Relaxed structures: NbV2Mo

One point defect at a time was put into NbV2Mo: Mo vacancy; Nb-on-Mo antisite. The perfect cell has 32 atoms. Its lattice was held, and the atoms relaxed.

NbV2Mo (P4/mmm), relaxed in PBEsol:
{"group": "P4/mmm", "cell": {"a": 3.065, "c": 6.219}, "sites": [["Mo", "1b", 0, 0, 0.5], ["Nb", "1a", 0, 0, 0], ["V", "2h", 0.5, 0.5, 0.2605]]}

A neutral Mo vacancy in NbV2Mo (P4/mmm), 32-atom cell, relaxed in r2SCAN:
{"group": "I4/mmm", "cell": {"a": 8.735, "c": 12.562}, "sites": [["Mo", "2b", 0, 0, 0.5], ["Mo", "4c", 0, 0.5, 0], ["Mo", "8h", 0.2491, 0.2491, 0], ["Nb", "4d", 0, 0.5, 0.25], ["Nb", "4e", 0, 0, 0.252], ["Nb", "8f", 0.25, 0.25, 0.25], ["V", "16n", 0, 0.2462, 0.116], ["V", "16n", 0, 0.2526, 0.3795]]}

A neutral Mo vacancy in NbV2Mo (P4/mmm), 32-atom cell, relaxed in PBEsol:
{"group": "I4/mmm", "cell": {"a": 8.67, "c": 12.438}, "sites": [["Mo", "2b", 0, 0, 0.5], ["Mo", "4c", 0, 0.5, 0], ["Mo", "8h", 0.2494, 0.2494, 0], ["Nb", "4d", 0, 0.5, 0.25], ["Nb", "4e", 0, 0, 0.251], ["Nb", "8f", 0.25, 0.25, 0.25], ["V", "16n", 0, 0.2466, 0.1169], ["V", "16n", 0, 0.252, 0.3788]]}

A neutral Nb-on-Mo antisite in NbV2Mo (P4/mmm), 32-atom cell, relaxed in r2SCAN:
{"group": "I4/mmm", "cell": {"a": 8.735, "c": 12.562}, "sites": [["Mo", "2b", 0, 0, 0.5], ["Mo", "4c", 0, 0.5, 0], ["Mo", "8h", 0.2496, 0.2496, 0.5], ["Nb", "2a", 0, 0, 0], ["Nb", "4d", 0, 0.5, 0.25], ["Nb", "4e", 0, 0, 0.2492], ["Nb", "8f", 0.25, 0.25, 0.25], ["V", "16n", 0, 0.2488, 0.3811], ["V", "16n", 0, 0.2542, 0.1203]]}

A neutral Nb-on-Mo antisite in NbV2Mo (P4/mmm), 32-atom cell, relaxed in PBEsol:
{"group": "I4/mmm", "cell": {"a": 8.67, "c": 12.438}, "sites": [["Mo", "2b", 0, 0, 0.5], ["Mo", "4c", 0, 0.5, 0], ["Mo", "8h", 0.2495, 0.2495, 0.5], ["Nb", "2a", 0, 0, 0], ["Nb", "4d", 0, 0.5, 0.25], ["Nb", "4e", 0, 0, 0.2495], ["Nb", "8f", 0.25, 0.25, 0.25], ["V", "16n", 0, 0.249, 0.3804], ["V", "16n", 0, 0.2536, 0.121]]}
